Relaxed structures: LaLuO3

A uniaxial stress strained LaLuO3 along [001]. Positive strain is tensile. Indices refer to the conventional cell of the ordered crystal (Pnma). The atoms and the rest of the lattice relaxed, so that the only stress is the imposed one.

LaLuO3 (Pnma), relaxed in PBEsol (VASP):
{"group": "Pnma", "cell": {"a": 5.974, "b": 8.315, "c": 5.778}, "sites": [["La", "4c", 0.0509, 0.25, 0.9843], ["Lu", "4b", 0, 0, 0.5], ["O", "4c", 0.0527, 0.75, 0.6234], ["O", "8d", 0.1966, 0.5657, 0.1949]]}

LaLuO3 (Pnma), +1% uniaxial strain along [001], relaxed in PBEsol (VASP):
{"group": "Pnma", "cell": {"a": 5.96, "b": 8.3, "c": 5.841}, "sites": [["La", "4c", 0.0489, 0.25, 0.9857], ["Lu", "4b", 0, 0, 0.5], ["O", "4c", 0.053, 0.75, 0.624], ["O", "8d", 0.1965, 0.5655, 0.1961]]}

LaLuO3 (Pnma), +2% uniaxial strain along [001], relaxed in PBEsol (VASP):
{"group": "Pnma", "cell": {"a": 5.94, "b": 8.272, "c": 5.899}, "sites": [["La", "4c", 0.047, 0.25, 0.9872], ["Lu", "4b", 0, 0, 0.5], ["O", "4c", 0.0531, 0.75, 0.6243], ["O", "8d", 0.196, 0.565, 0.1967]]}

LaLuO3 (Pnma), +2% uniaxial strain along [001], relaxed in SCAN (VASP):
{"group": "Pnma", "cell": {"a": 5.954, "b": 8.304, "c": 5.933}, "sites": [["La", "4c", 0.044, 0.25, 0.9896], ["Lu", "4b", 0, 0, 0.5], ["O", "4c", 0.051, 0.75, 0.6214], ["O", "8d", 0.1941, 0.5629, 0.1949]]}

LaLuO3 (Pnma), +3% uniaxial strain along [001], relaxed in PBEsol (VASP):
{"group": "Pnma", "cell": {"a": 5.924, "b": 8.253, "c": 5.957}, "sites": [["La", "4c", 0.0452, 0.25, 0.9888], ["Lu", "4b", 0, 0, 0.5], ["O", "4c", 0.0533, 0.75, 0.6243], ["O", "8d", 0.1952, 0.5645, 0.197]]}

LaLuO3 (Pnma), +3% uniaxial strain along [001], relaxed in SCAN (VASP):
{"group": "Pnma", "cell": {"a": 5.949, "b": 8.301, "c": 5.992}, "sites": [["La", "4c", 0.0425, 0.25, 0.9911], ["Lu", "4b", 0, 0, 0.5], ["O", "4c", 0.0511, 0.75, 0.621], ["O", "8d", 0.193, 0.5622, 0.1946]]}

LaLuO3 (Pnma), +3% uniaxial strain along [001], other dimensions held, relaxed in PBEsol (VASP):
{"group": "Pnma", "cell": {"a": 5.979, "b": 8.327, "c": 5.957}, "sites": [["La", "4c", 0.0457, 0.25, 0.9876], ["Lu", "4b", 0, 0, 0.5], ["O", "4c", 0.0543, 0.75, 0.6245], ["O", "8d", 0.1955, 0.5651, 0.1967]]}

LaLuO3 (Pnma), +3% uniaxial strain along [001], other dimensions held, relaxed in SCAN (VASP):
{"group": "Pnma", "cell": {"a": 5.997, "b": 8.349, "c": 5.992}, "sites": [["La", "4c", 0.0428, 0.25, 0.9906], ["Lu", "4b", 0, 0, 0.5], ["O", "4c", 0.052, 0.75, 0.621], ["O", "8d", 0.193, 0.5624, 0.1941]]}
